Magnetic moments of SrV2As2O10 (Fdd2)

The starting structure is that of SrV2P2O10 (Fdd2), with P replaced by As.

Method
VASP relaxed the atoms and the lattice in PBE+U, with PBE PAW potentials (O, V_pv, As, Sr_sv), a 520 eV cutoff, Gaussian smearing of 0.05 eV, U = 3.25 eV on V d and 4×4×4 k-points along the computed cell's own vectors. r2SCAN was run once at that geometry, with no U, from the same starting spins. The spins are collinear and spin–orbit coupling is left out, so no moment has an orbital part. An atom's moment is the part within a sphere round it, so the atoms' moments needn't add up to the cell's. In a test, such moments on V to Ni lay typically 0.2 to 0.4 μB from measured ordered moments. In a test, a search of spin orders like the one below ended with antiparallel spins for three in four known antiferromagnets, and with parallel ones for seven in eight ferromagnets.

Computing times, on virtual CPUs of a shared server
Method | k-points | Work | Runs | Total CPU time
PBE+U (VASP) | 4×4×4 | 1 cell of 30 atoms, relaxed | 4 | 4.2 h
r2SCAN (VASP) | 4×4×4 | 1 cell of 30 atoms, fixed geometry | 1 | 2.7 h
A total includes any relaxation, mostly from another method's geometry, and further runs for band edges, spin states, other properties or references, whose cells and meshes can differ.

The PBE+U formation energy is against the pure elements, each relaxed by the same method but with no U on V. It includes the fitted corrections of Wang et al. (2021) that the Materials Project uses: −0.687 eV for each O and −1.700 eV for each V. In a test on known compounds, such values lay typically 0.05 eV per atom from measured enthalpies, and over 0.18 in one case of ten. It doesn't show whether the crystal is stable against other compounds.

Results
Property | Method and value
Net spin moment of the 30-atom cell | PBE+U gives 4.00 μB, r2SCAN gives 4.00 μB
Formation energy | PBE+U gives −2.296 eV/atom
Volume | PBE+U gives 13.01 Å³ per atom

In PBE+U the state given has parallel spins, and a gap at the computed k-points. Its spins started with sizes of 3 μB on V. The crystal was first relaxed from a start with parallel spins, and two other patterns of signs were then tried at that geometry. The first state is the one given. The nearest other had antiparallel spins that cancel, and lay within 1 meV per atom of V of it, above or below. So small a difference leaves the true order open. The relaxation kept the symmetry of the atoms and their starting spins. Any distortions of under 0.02 Å were then averaged out.

Structure
The crystal is orthorhombic (Fdd2). Its 30-atom cell in POSCAR format:
SrV2As2O10
1.0
0 8.4811 3.7903
6.0714 0 3.7903
6.0714 8.4811 0
O V As Sr
20 4 4 2
Direct
0.575 0.2937 0.2194
0.856 0.1714 0.6012
0.966 0.6858 0.3352
0.8494 0.6705 0.8305
0.3857 0.6163 0.1533
0.6488 0.8786 0.394
0.4195 0.6003 0.4006
0.0306 0.3381 0.675
0.2937 0.575 0.9119
0.1714 0.856 0.3714
0.6705 0.8494 0.6497
0.6163 0.3857 0.8446
0.4054 0.0967 0.6337
0.0967 0.4054 0.8643
0.6003 0.4195 0.5795
0.8786 0.6488 0.0786
0.9148 0.237 0.284
0.3381 0.0306 0.9563
0.6858 0.966 0.013
0.237 0.9148 0.5642
0.6389 0.653 0.6217
0.1636 0.6283 0.597
0.653 0.6389 0.0864
0.6283 0.1636 0.6111
0.2185 0.7979 0.2026
0.469 0.0474 0.4521
0.7979 0.2185 0.781
0.0474 0.469 0.0315
0.0046 0.0046 0.9954
0.2546 0.2546 0.2454

Spin moments in μB, in the same order of atoms:
PBE+U: 0.00 0.00 0.00 −0.13 0.00 0.00 −0.13 0.00 0.00 0.00 −0.13 0.00 0.00 0.00 −0.13 0.00 0.00 0.00 0.00 0.00 1.09 1.09 1.09 1.09 0.01 0.01 0.01 0.01 0.00 0.00
r2SCAN: 0.00 0.00 0.00 −0.16 0.00 0.00 −0.16 0.00 0.00 0.00 −0.16 0.00 0.00 0.00 −0.16 0.00 0.00 0.00 0.00 0.00 1.09 1.09 1.09 1.09 0.01 0.01 0.01 0.01 0.00 0.00